Relaxed structures: HfTiGe2

Films of HfTiGe2 with (010) faces were cut to different thicknesses. Each has the bulk's composition, and bare surfaces. Indices refer to the conventional cell of the ordered crystal (Amm2). The in-plane lattice was held at the bulk's, and all atoms relaxed.

HfTiGe2 (Amm2), relaxed in LDA (GPAW):
{"group": "Amm2", "cell": {"a": 7.421, "b": 3.759, "c": 4.719}, "sites": [["Ge", "4c", 0.2375, 0, 0.5516], ["Hf", "2b", 0.5, 0, 0.016], ["Ti", "2a", 0, 0, 0.0838]]}

The (010) surface of HfTiGe2 (Amm2), 3.8 Å film, relaxed in LDA (GPAW):
8
Lattice="4.7186 0 0 0 7.4202 0 0 0 14.8811" pbc="T T F"
Ge 4.566 1.895 6.348
Ge 4.566 5.526 6.348
Hf 2.464 3.71 6.379
Ti 1.602 0 6.654
Ti 3.961 0 8.227
Ge 2.206 1.895 8.533
Hf 0.105 3.71 8.502
Ge 2.206 5.526 8.533

The (010) surface of HfTiGe2 (Amm2), 5.6 Å film, relaxed in LDA (GPAW):
12
Lattice="4.7186 0 0 0 7.4202 0 0 0 16.7622" pbc="T T F"
Ge 4.378 1.752 6.355
Ge 4.378 5.668 6.355
Hf 2.548 3.71 6.476
Ti 1.615 0 6.788
Ti 4.251 0 8.381
Ge 2.336 1.87 8.381
Hf 0.114 3.71 8.381
Ge 2.336 5.55 8.381
Ti 1.615 0 9.974
Hf 2.548 3.71 10.286
Ge 4.378 1.752 10.407
Ge 4.378 5.668 10.407

The (010) surface of HfTiGe2 (Amm2), 7.5 Å film, relaxed in LDA (GPAW):
16
Lattice="4.7186 0 0 0 7.4202 0 0 0 18.6432" pbc="T T F"
Ge 4.228 1.665 6.368
Hf 2.479 3.71 6.382
Ge 4.228 5.756 6.368
Ti 1.593 0 6.696
Ge 2.347 1.857 8.328
Hf 0.131 3.71 8.302
Ge 2.347 5.564 8.328
Ti 4.325 0 8.563
Ti 1.966 0 10.08
Ge 4.706 1.857 10.315
Hf 2.491 3.71 10.341
Ge 4.706 5.564 10.315
Ti 3.952 0 11.947
Ge 1.868 1.665 12.276
Hf 0.12 3.71 12.261
Ge 1.868 5.756 12.276
